Crystal record: PdCu2Sn4 (R-3m)

PdCu2Sn4 was built from AuCu2Sn4 (R-3m) by replacing Au by Pd.

We optimised the atoms and lattice with plane-wave r2SCAN in VASP, keeping the symmetry. For comparison we relaxed it with PBEsol (VASP) and the machine-learned potential PET-OMat-S.

Computing times, on virtual CPUs of a shared Intel Xeon server
Method | k-points | One run
r2SCAN (VASP) | 9×9×9 | not given
r2SCAN (GPAW) | 9×9×9 | 68 min on 8 CPUs
PBEsol (VASP) | 9×9×9 | not given
PET-OMat-S | n/a | under 1 s on 1 CPU
One run is the wall time to compute the 7-atom cell from scratch, at fixed geometry with those k-points, plus any analysis of its bands, orbitals and charges, which differs between methods.

The density of states is a broadened average over interpolated bands, and can be 20% or more from the value at the Fermi level itself.

Property | r2SCAN | PBEsol | PET-OMat-S
Formation energy (eV/atom) | −0.099 | −0.180 | −0.144
Volume per atom (Å³) | 20.43 | 20.06 | 21.02
Bulk modulus (GPa) | n/a | n/a | 79
Density of states at E_F (states/eV per atom) | 0.36 | 0.38 | n/a

It has no band gap in r2SCAN.

At 0 K, PET-OMat-S finds no imaginary vibration in a supercell of 28 atoms.

data_PdCu2Sn4
_symmetry_space_group_name_H-M 'R-3m'
_symmetry_Int_Tables_number 166
_cell_length_a 4.281
_cell_length_b 4.281
_cell_length_c 27.033
_cell_angle_alpha 90
_cell_angle_beta 90
_cell_angle_gamma 120
loop_
_atom_site_label
_atom_site_fract_x
_atom_site_fract_y
_atom_site_fract_z
Cu1 0 0 0.0972
Sn1 0 0 0.2005
Sn2 0 0 0.3795
Pd1 0 0 0